Relaxed structures: SrMg6Al2

One point defect at a time was put into SrMg6Al2: Sr-on-Mg antisite (site 1 of 3); Mg vacancy (site 2 of 3); N interstitial. The perfect cell has 72 atoms. Its lattice was held, and the atoms relaxed.

A neutral Sr-on-Mg antisite (site 1 of 3) in SrMg6Al2 (P4/mmm), 72-atom cell, relaxed in r2SCAN:
{"group": "I4/mmm", "cell": {"a": 13.057, "c": 20.568}, "sites": [["Al", "16n", 0, 0.2482, 0.3126], ["Al", "16n", 0, 0.2517, 0.1861], ["Mg", "2b", 0, 0, 0.5], ["Mg", "4c", 0, 0.5, 0], ["Mg", "8h", 0.2496, 0.2496, 0], ["Mg", "8i", 0, 0.2604, 0], ["Mg", "8j", 0, 0.2495, 0.5], ["Mg", "16m", 0.1255, 0.1255, 0.3938], ["Mg", "16m", 0.1349, 0.1349, 0.1095], ["Mg", "32o", 0.122, 0.3743, 0.393], ["Sr", "2a", 0, 0, 0], ["Sr", "4d", 0, 0.5, 0.25], ["Sr", "4e", 0, 0, 0.248], ["Sr", "8f", 0.25, 0.25, 0.25]]}

A neutral Sr-on-Mg antisite (site 1 of 3) in SrMg6Al2 (P4/mmm), 72-atom cell, relaxed in PBEsol:
{"group": "I4/mmm", "cell": {"a": 12.96, "c": 20.579}, "sites": [["Al", "16n", 0, 0.2483, 0.3126], ["Al", "16n", 0, 0.252, 0.1874], ["Mg", "2b", 0, 0, 0.5], ["Mg", "4c", 0, 0.5, 0], ["Mg", "8h", 0.2486, 0.2486, 0], ["Mg", "8i", 0, 0.2592, 0], ["Mg", "8j", 0, 0.2501, 0.5], ["Mg", "16m", 0.1257, 0.1257, 0.3939], ["Mg", "16m", 0.1332, 0.1332, 0.1103], ["Mg", "32o", 0.1226, 0.3747, 0.3926], ["Sr", "2a", 0, 0, 0], ["Sr", "4d", 0, 0.5, 0.25], ["Sr", "4e", 0, 0, 0.2489], ["Sr", "8f", 0.25, 0.25, 0.25]]}

A neutral Mg vacancy (site 2 of 3) in SrMg6Al2 (P4/mmm), 72-atom cell, relaxed in r2SCAN:
{"group": "I4/mmm", "cell": {"a": 13.057, "c": 20.568}, "sites": [["Al", "4e", 0, 0, 0.1844], ["Al", "4e", 0, 0, 0.3106], ["Al", "8g", 0, 0.5, 0.1867], ["Al", "16m", 0.2496, 0.2496, 0.1867], ["Mg", "2b", 0, 0, 0.5], ["Mg", "4c", 0, 0.5, 0], ["Mg", "8h", 0.2499, 0.2499, 0.5], ["Mg", "8i", 0, 0.2545, 0], ["Mg", "8j", 0, 0.2489, 0.5], ["Mg", "16m", 0.1245, 0.1245, 0.1037], ["Mg", "16m", 0.1246, 0.1246, 0.393], ["Mg", "32o", 0.1246, 0.3747, 0.3937], ["Sr", "16n", 0, 0.2501, 0.249]]}

A neutral Mg vacancy (site 2 of 3) in SrMg6Al2 (P4/mmm), 72-atom cell, relaxed in PBEsol:
{"group": "I4/mmm", "cell": {"a": 12.96, "c": 20.579}, "sites": [["Al", "4e", 0, 0, 0.1855], ["Al", "4e", 0, 0, 0.3106], ["Al", "8g", 0, 0.5, 0.1873], ["Al", "16m", 0.2493, 0.2493, 0.1872], ["Mg", "2b", 0, 0, 0.5], ["Mg", "4c", 0, 0.5, 0], ["Mg", "8h", 0.25, 0.25, 0.5], ["Mg", "8i", 0, 0.2533, 0], ["Mg", "8j", 0, 0.2492, 0.5], ["Mg", "16m", 0.1242, 0.1242, 0.104], ["Mg", "16m", 0.1248, 0.1248, 0.3927], ["Mg", "32o", 0.1249, 0.3749, 0.3933], ["Sr", "16n", 0, 0.2501, 0.2491]]}

A neutral N interstitial in SrMg6Al2 (P4/mmm), 72-atom cell, relaxed in r2SCAN:
{"group": "I4mm", "cell": {"a": 13.057, "c": 20.568}, "sites": [["Al", "8d", 0, 0.2494, 0.6844], ["Al", "8d", 0, 0.2494, 0.1843], ["Al", "8d", 0, 0.2497, 0.8113], ["Al", "8d", 0, 0.2555, 0.3098], ["Mg", "2a", 0, 0, 0.4988], ["Mg", "2a", 0, 0, 0.9983], ["Mg", "4b", 0, 0.5, 0.4986], ["Mg", "8c", 0.1148, 0.1148, 0.3901], ["Mg", "8c", 0.1249, 0.1249, 0.1039], ["Mg", "8c", 0.1253, 0.1253, 0.6039], ["Mg", "8c", 0.1256, 0.1256, 0.8929], ["Mg", "8c", 0.2475, 0.2475, 0.4971], ["Mg", "8d", 0, 0.2506, 0.9985], ["Mg", "8d", 0, 0.255, 0.5005], ["Mg", "16e", 0.1245, 0.3742, 0.3925], ["Mg", "16e", 0.125, 0.3743, 0.1046], ["N", "2a", 0, 0, 0.399], ["Sr", "2a", 0, 0, 0.2548], ["Sr", "2a", 0, 0, 0.7484], ["Sr", "4b", 0, 0.5, 0.2478], ["Sr", "8c", 0.2492, 0.2492, 0.2486]]}

A neutral N interstitial in SrMg6Al2 (P4/mmm), 72-atom cell, relaxed in PBEsol:
{"group": "I4mm", "cell": {"a": 12.96, "c": 20.579}, "sites": [["Al", "8d", 0, 0.2493, 0.685], ["Al", "8d", 0, 0.2494, 0.1848], ["Al", "8d", 0, 0.2497, 0.8107], ["Al", "8d", 0, 0.2557, 0.3093], ["Mg", "2a", 0, 0, 0.4988], ["Mg", "2a", 0, 0, 0.9985], ["Mg", "4b", 0, 0.5, 0.4986], ["Mg", "8c", 0.1159, 0.1159, 0.3894], ["Mg", "8c", 0.1248, 0.1248, 0.1045], ["Mg", "8c", 0.1252, 0.1252, 0.6042], ["Mg", "8c", 0.1255, 0.1255, 0.8923], ["Mg", "8c", 0.2477, 0.2477, 0.4972], ["Mg", "8d", 0, 0.2505, 0.9987], ["Mg", "8d", 0, 0.2545, 0.5002], ["Mg", "16e", 0.1247, 0.3742, 0.3921], ["Mg", "16e", 0.125, 0.3744, 0.1051], ["N", "2a", 0, 0, 0.3984], ["Sr", "2a", 0, 0, 0.2554], ["Sr", "2a", 0, 0, 0.7484], ["Sr", "4b", 0, 0.5, 0.2478], ["Sr", "8c", 0.2493, 0.2493, 0.2485]]}
